Crystal record: NiAlP (F-43m)

The starting structure is a calculated one from the Alexandria database (agm003158782).

We optimised the atoms and lattice with plane-wave r2SCAN in our DFT code, keeping the symmetry. We then ran RPA@r2SCAN (VASP) on the result. For comparison we relaxed it with the hybrid HSE06 (our DFT code) and PBEsol (VASP).

Computing times, on virtual CPUs of a shared AMD EPYC server
Method | k-points | One run
r2SCAN (our DFT code) | 11×11×11 | 20 s on 1 CPU
r2SCAN (VASP) | 11×11×11 | not given
PBEsol (VASP) | 11×11×11 | not given
SCAN (VASP) | 11×11×11 | not given
HSE06 (our DFT code) | 9×9×9 | 26 s on 2 CPUs
HISS (our DFT code) | 9×9×9 | 28 s on 2 CPUs
RPA@r2SCAN (VASP) | n/a | not given
One run is the wall time to compute the 3-atom cell from scratch, at fixed geometry with those k-points, plus any analysis of its bands, orbitals and charges, which differs between methods. The RPA's time for a cell covers about twenty starts of its program, on the primitive cell and several k-meshes, which count as one run.

The properties listed below are for a state with no moment on Ni. The formation energy's elemental references include orthorhombic P. The RPA's numerical error is about 5 meV per atom in a crystal with a clear gap and 15 in one without, or at times three times that, so it doesn't resolve smaller differences. Its formation energies count from magnetic elements whose own energies can be 0.1 to 0.2 eV per atom off. HSE06 tends to make a metal's bands too wide and its moments too large, so a GGA is often nearer to measurement. The density of states is a broadened average over interpolated bands, and can be 20% or more from the value at the Fermi level itself.

The crystal is cubic (F-43m). Its primitive cell in JSON:
{"lattice_angstrom": [[0.0, 2.7156, 2.7156], [2.7156, 0.0, 2.7156], [2.7156, 2.7156, 0.0]], "species": ["Al", "P", "Ni"], "fractional": [[0.75, 0.75, 0.75], [0.25, 0.25, 0.25], [0.0, 0.0, 0.0]]}

At 0 K, r2SCAN finds no imaginary vibration at the zone centre.

Property | r2SCAN | HSE06 | PBEsol | RPA@r2SCAN
Formation energy (eV/atom) | −0.564 | −0.614 | −0.576 | −0.491
Volume per atom (Å³) | 13.35 | 13.27 | 13.32 | n/a
Bulk modulus (GPa) | n/a | 154 | 148 | n/a
Density of states at E_F (states/eV per atom) | 0.15 | 0.11 | 0.18 | n/a
Shear modulus (GPa) | n/a | 52 | 51 | n/a
Debye temperature from elasticity (K) | n/a | 460 | 458 | n/a
Highest phonon at Γ (cm⁻¹) | 319 | 316 | 321 | n/a

It has no band gap in r2SCAN. It has none in HSE06 or HISS either.